Relaxed structures: LaY4In5

In LaY4In5, one Y atom in 16 (site 1 of 2) was replaced by Sc, Zr or Hf. All runs used one cell of 40 atoms, in which the atoms and the lattice relaxed.

LaY4In5 (P4/mmm), relaxed in r2SCAN:
{"group": "P4/mmm", "cell": {"a": 3.777, "c": 19.155}, "sites": [["In", "1d", 0.5, 0.5, 0.5], ["In", "2h", 0.5, 0.5, 0.1121], ["In", "2h", 0.5, 0.5, 0.3058], ["La", "1a", 0, 0, 0], ["Y", "2g", 0, 0, 0.2083], ["Y", "2g", 0, 0, 0.4029]]}

LaY4In5 (P4/mmm), relaxed in PBEsol:
{"group": "P4/mmm", "cell": {"a": 3.725, "c": 18.9}, "sites": [["In", "1d", 0.5, 0.5, 0.5], ["In", "2h", 0.5, 0.5, 0.1116], ["In", "2h", 0.5, 0.5, 0.3055], ["La", "1a", 0, 0, 0], ["Y", "2g", 0, 0, 0.208], ["Y", "2g", 0, 0, 0.4028]]}

Sc substituting for Y (site 1 of 2) in LaY4In5 (P4/mmm), 1 in 16, relaxed in r2SCAN:
{"group": "I4mm", "cell": {"a": 7.518, "c": 38.371}, "sites": [["In", "8c", 0.236, 0.236, 0.0576], ["In", "8c", 0.2418, 0.2418, 0.4448], ["In", "8c", 0.2465, 0.2465, 0.1515], ["In", "8c", 0.2474, 0.2474, 0.847], ["In", "8c", 0.2489, 0.2489, 0.7492], ["La", "2a", 0, 0, 0.5045], ["La", "2a", 0, 0, 0.9981], ["La", "4b", 0, 0.5, 0.0007], ["Sc", "2a", 0, 0, 0.1064], ["Y", "2a", 0, 0, 0.2008], ["Y", "2a", 0, 0, 0.2981], ["Y", "2a", 0, 0, 0.3944], ["Y", "2a", 0, 0, 0.6023], ["Y", "2a", 0, 0, 0.699], ["Y", "2a", 0, 0, 0.7979], ["Y", "2a", 0, 0, 0.898], ["Y", "4b", 0, 0.5, 0.1042], ["Y", "4b", 0, 0.5, 0.2008], ["Y", "4b", 0, 0.5, 0.2982], ["Y", "4b", 0, 0.5, 0.3962]]}

Sc substituting for Y (site 1 of 2) in LaY4In5 (P4/mmm), 1 in 16, relaxed in PBEsol:
{"group": "I4mm", "cell": {"a": 7.42, "c": 37.822}, "sites": [["In", "8c", 0.2371, 0.2371, 0.0573], ["In", "8c", 0.2426, 0.2426, 0.445], ["In", "8c", 0.2465, 0.2465, 0.1513], ["In", "8c", 0.2475, 0.2475, 0.8472], ["In", "8c", 0.249, 0.249, 0.7492], ["La", "2a", 0, 0, 0.5041], ["La", "2a", 0, 0, 0.9984], ["La", "4b", 0, 0.5, 0.0007], ["Sc", "2a", 0, 0, 0.106], ["Y", "2a", 0, 0, 0.2008], ["Y", "2a", 0, 0, 0.2982], ["Y", "2a", 0, 0, 0.3947], ["Y", "2a", 0, 0, 0.6023], ["Y", "2a", 0, 0, 0.6991], ["Y", "2a", 0, 0, 0.7979], ["Y", "2a", 0, 0, 0.898], ["Y", "4b", 0, 0.5, 0.104], ["Y", "4b", 0, 0.5, 0.2007], ["Y", "4b", 0, 0.5, 0.2983], ["Y", "4b", 0, 0.5, 0.3963]]}

Zr substituting for Y (site 1 of 2) in LaY4In5 (P4/mmm), 1 in 16, relaxed in r2SCAN:
{"group": "I4mm", "cell": {"a": 7.511, "c": 38.38}, "sites": [["In", "8c", 0.2359, 0.2359, 0.0575], ["In", "8c", 0.2423, 0.2423, 0.4447], ["In", "8c", 0.2469, 0.2469, 0.1516], ["In", "8c", 0.248, 0.248, 0.847], ["In", "8c", 0.2484, 0.2484, 0.7493], ["La", "2a", 0, 0, 0.5045], ["La", "2a", 0, 0, 0.9985], ["La", "4b", 0, 0.5, 0.0006], ["Y", "2a", 0, 0, 0.2007], ["Y", "2a", 0, 0, 0.2978], ["Y", "2a", 0, 0, 0.3947], ["Y", "2a", 0, 0, 0.602], ["Y", "2a", 0, 0, 0.6989], ["Y", "2a", 0, 0, 0.798], ["Y", "2a", 0, 0, 0.8978], ["Y", "4b", 0, 0.5, 0.1041], ["Y", "4b", 0, 0.5, 0.2011], ["Y", "4b", 0, 0.5, 0.2983], ["Y", "4b", 0, 0.5, 0.3962], ["Zr", "2a", 0, 0, 0.1068]]}

Zr substituting for Y (site 1 of 2) in LaY4In5 (P4/mmm), 1 in 16, relaxed in PBEsol:
{"group": "I4mm", "cell": {"a": 7.421, "c": 37.747}, "sites": [["In", "8c", 0.2373, 0.2373, 0.0571], ["In", "8c", 0.2433, 0.2433, 0.4449], ["In", "8c", 0.2472, 0.2472, 0.1515], ["In", "8c", 0.2482, 0.2482, 0.8472], ["In", "8c", 0.2487, 0.2487, 0.7493], ["La", "2a", 0, 0, 0.504], ["La", "2a", 0, 0, 0.9988], ["La", "4b", 0, 0.5, 0.0006], ["Y", "2a", 0, 0, 0.2006], ["Y", "2a", 0, 0, 0.298], ["Y", "2a", 0, 0, 0.395], ["Y", "2a", 0, 0, 0.6019], ["Y", "2a", 0, 0, 0.6991], ["Y", "2a", 0, 0, 0.7981], ["Y", "2a", 0, 0, 0.8978], ["Y", "4b", 0, 0.5, 0.1039], ["Y", "4b", 0, 0.5, 0.2009], ["Y", "4b", 0, 0.5, 0.2983], ["Y", "4b", 0, 0.5, 0.3963], ["Zr", "2a", 0, 0, 0.1064]]}

Hf substituting for Y (site 1 of 2) in LaY4In5 (P4/mmm), 1 in 16, relaxed in r2SCAN:
{"group": "I4mm", "cell": {"a": 7.487, "c": 38.58}, "sites": [["Hf", "2a", 0, 0, 0.1072], ["In", "8c", 0.2322, 0.2322, 0.0578], ["In", "8c", 0.2397, 0.2397, 0.445], ["In", "8c", 0.2457, 0.2457, 0.1514], ["In", "8c", 0.2472, 0.2472, 0.8469], ["In", "8c", 0.2479, 0.2479, 0.7491], ["La", "2a", 0, 0, 0.5058], ["La", "2a", 0, 0, 0.9976], ["La", "4b", 0, 0.5, 0.0008], ["Y", "2a", 0, 0, 0.2007], ["Y", "2a", 0, 0, 0.2976], ["Y", "2a", 0, 0, 0.3941], ["Y", "2a", 0, 0, 0.6017], ["Y", "2a", 0, 0, 0.698], ["Y", "2a", 0, 0, 0.7978], ["Y", "2a", 0, 0, 0.8983], ["Y", "4b", 0, 0.5, 0.1042], ["Y", "4b", 0, 0.5, 0.201], ["Y", "4b", 0, 0.5, 0.2982], ["Y", "4b", 0, 0.5, 0.3962]]}

Hf substituting for Y (site 1 of 2) in LaY4In5 (P4/mmm), 1 in 16, relaxed in PBEsol:
{"group": "I4mm", "cell": {"a": 7.414, "c": 37.776}, "sites": [["Hf", "2a", 0, 0, 0.1065], ["In", "8c", 0.2353, 0.2353, 0.0574], ["In", "8c", 0.242, 0.242, 0.4451], ["In", "8c", 0.2462, 0.2462, 0.1512], ["In", "8c", 0.2478, 0.2478, 0.8472], ["In", "8c", 0.2483, 0.2483, 0.7492], ["La", "2a", 0, 0, 0.5048], ["La", "2a", 0, 0, 0.9984], ["La", "4b", 0, 0.5, 0.0007], ["Y", "2a", 0, 0, 0.2005], ["Y", "2a", 0, 0, 0.2979], ["Y", "2a", 0, 0, 0.3948], ["Y", "2a", 0, 0, 0.6018], ["Y", "2a", 0, 0, 0.6984], ["Y", "2a", 0, 0, 0.798], ["Y", "2a", 0, 0, 0.8981], ["Y", "4b", 0, 0.5, 0.1039], ["Y", "4b", 0, 0.5, 0.2009], ["Y", "4b", 0, 0.5, 0.2983], ["Y", "4b", 0, 0.5, 0.3964]]}
